Crystal record: LuLaPCl (R3m)

This crystal was built from LuYPCl (R3m; itself made from YS by substitution) by replacing Y by La.

How was it computed?
VASP relaxed the cell in PBEsol, with PBE PAW potentials (P, Cl, La, Lu_3), a 450 eV cutoff, Gaussian smearing of 0.1 eV. A copy was also relaxed with the machine-learned potential SevenNet-0.

Computing times, on virtual CPUs of a shared server
Method | k-points | One run
PBEsol (VASP) | 11×11×11 | 3.3 min on 2 CPUs
LAK (VASP) | 11×11×11 | 18 min on 2 CPUs
SevenNet-0 | n/a | under 1 s on 1 CPU
One run is the wall time to compute the 4-atom cell from scratch, at fixed geometry with those k-points, plus any analysis of its bands, orbitals and charges, which differs between methods.

The density of states is a broadened average over interpolated bands, and can be 20% or more from the value at the Fermi level itself. The formation energy's elemental references include orthorhombic P. The Fermi velocity is from interpolated bands, which at times puts it 10 to 20% too low.

Where are the atoms?
data_LuLaPCl
_symmetry_space_group_name_H-M 'R3m'
_symmetry_Int_Tables_number 160
_cell_length_a 3.98
_cell_length_b 3.98
_cell_length_c 20.01
_cell_angle_alpha 90
_cell_angle_beta 90
_cell_angle_gamma 120
loop_
_atom_site_label
_atom_site_fract_x
_atom_site_fract_y
_atom_site_fract_z
P1 0 0 0.5098
Cl1 0 0 0.991
La1 0 0 0.759
Lu1 0 0 0.2402

What does the calculation predict?
Formation energy (eV/atom): PBEsol gives −1.642, SevenNet-0 gives −1.688
Volume per atom (Å³): PBEsol gives 22.88, SevenNet-0 gives 24.28
Bulk modulus (GPa): SevenNet-0 gives 59
Density of states at E_F (states/eV per atom): PBEsol gives 0.40
Mean Fermi velocity (10⁵ m/s): PBEsol gives 5.0

It has no band gap in PBEsol, and the states at the Fermi level are mainly La d and Lu d.

What is known of its stability?
At 0 K, SevenNet-0 finds no imaginary vibration in a supercell of 16 atoms.